Tb2Fe5Zn2 (R-3m)

The starting structure is that of Ce2Cu5Zn2 (R-3m), with Ce replaced by Tb, and Cu replaced by Fe.

Method
VASP relaxed the atoms and the lattice in PBE, with PBE PAW potentials (Fe_pv, Zn, Tb_3), a 520 eV cutoff, Gaussian smearing of 0.1 eV and 6×6×6 k-points along the computed cell's own vectors. The spins are collinear and spin–orbit coupling is left out, so no moment has an orbital part. An atom's moment is the part within a sphere round it, so the atoms' moments needn't add up to the cell's. In a test, such moments on V to Ni lay typically 0.2 to 0.4 μB from measured ordered moments. In a test, a search of spin orders like the one below ended with antiparallel spins for three in four known antiferromagnets, and with parallel ones for seven in eight ferromagnets.

Computing times, on virtual CPUs of a shared Intel Xeon server
Method | k-points | Work | Runs | Total CPU time
PBE (VASP) | 6×6×6 | 1 cell of 18 atoms, relaxed | 7 | 43 h
A total includes any relaxation, mostly from another method's geometry, and further runs for band edges, spin states, other properties or references, whose cells and meshes can differ.

The 4f electrons of Tb are frozen in the core, as in Tb³⁺, so no computed moment includes theirs. By Hund's rules the free ion has 9 μB, from spin and orbit together, and a crystal's field can lower that. The PBE formation energy is against the pure elements, each relaxed by the same method, and has no fitted corrections. In a test on known compounds, such values lay typically 0.05 eV per atom from measured enthalpies, and over 0.18 in one case of ten. It doesn't show whether the crystal is stable against other compounds.

Structure
The crystal is trigonal (R-3m). Its 18-atom cell in POSCAR format:
Tb2Fe5Zn2
1.0
2.5921 4.4897 0
-2.5921 4.4897 0
0 -2.9932 12.2853
Fe Zn Tb
10 4 4
Direct
0.3911 0.8952 0.6774
0.1048 0.6089 0.3226
0.3911 0.3911 0.6774
0.7245 0.7245 0.1735
0.6089 0.6089 0.3226
0.6089 0.1048 0.3226
0.8952 0.3911 0.6774
0.6087 0.6087 0.8262
0.2755 0.2755 0.8265
0.3913 0.3913 0.1738
0.5 0 0
0.5 0.5 0.5
0.5 0.5 0
0 0.5 0
0.0564 0.0564 0.1693
0.8509 0.8509 0.5526
0.1491 0.1491 0.4474
0.9436 0.9436 0.8307

Spin moments in μB, without the 4f electrons of Tb, in the same order of atoms:
PBE: 2.15 −2.15 2.15 −2.18 −2.15 −2.15 2.15 2.26 2.18 −2.26 0.00 0.00 0.00 0.00 0.34 −0.26 0.26 −0.34

Results
Property | Method and value
Net spin moment of the 18-atom cell, without the 4f electrons of Tb | PBE gives 0.00 μB
Formation energy | PBE gives −0.104 eV/atom
Volume | PBE gives 15.89 Å³ per atom

In PBE the state given has antiparallel spins that cancel, and no gap or one of under 0.1 eV. Its spins started with sizes of 3 μB on Fe. The crystal was first relaxed from a start with parallel spins, and two other patterns of signs were then tried at that geometry. The lower lay 6 meV per atom of Fe below the first state, so it was relaxed in its turn and is the one given. The first had antiparallel spins that don't cancel, with a net moment of 18.70 μB for this cell. So small a difference leaves the true order open. The relaxation kept the symmetry of the atoms and their starting spins. Any distortions of under 0.02 Å were then averaged out.